Crystal record: AgCuSe (Cmcm)

AgCuSe was built from AgCuS (Cmc21) by replacing S by Se.

Method
PBEsol: plane-wave DFT (VASP), gave the structure
PET-OMAD-S: machine-learned potential, relaxed for itself

Computing times, on virtual CPUs of a shared Intel Xeon server
Method | k-points | One run
PBEsol (VASP) | 12×12×5 | 3.5 min on 1 CPU
PET-OMAD-S | n/a | under 1 s on 1 CPU
One run is the wall time to compute the 6-atom cell from scratch, at fixed geometry with those k-points, plus any analysis of its bands, orbitals and charges, which differs between methods.

Structure
{"space_group": "Cmcm (No. 63)", "abc_angstrom": [4.032, 7.247, 7.852], "angles": [90, 90, 90], "sites": [["Se", "4c", 0, 0.2214, 0.75], ["Cu", "4c", 0, 0.4499, 0.25], ["Ag", "4a", 0, 0, 0]]}

Properties
Property | PBEsol | PET-OMAD-S
Formation energy (eV/atom) | −0.018 | −0.010
Volume per atom (Å³) | 19.12 | 19.12
Bulk modulus (GPa) | 47 | 40
Shear modulus (GPa) | 16 | 10
Debye temperature from elasticity (K) | 185 | 148
Highest TO phonon at Γ (cm⁻¹) | 230 | 236

It has no band gap in PBEsol.

Experiment
A sample of this composition has been made, with a cell that fits Pmmn (quoted by Drenčaková et al., 2025).

Stability
At 0 K, PBEsol finds no imaginary vibration at the zone centre, though PET-OMAD-S finds it unstable, with imaginary vibration in a supercell of 24 atoms (down to 46i cm⁻¹).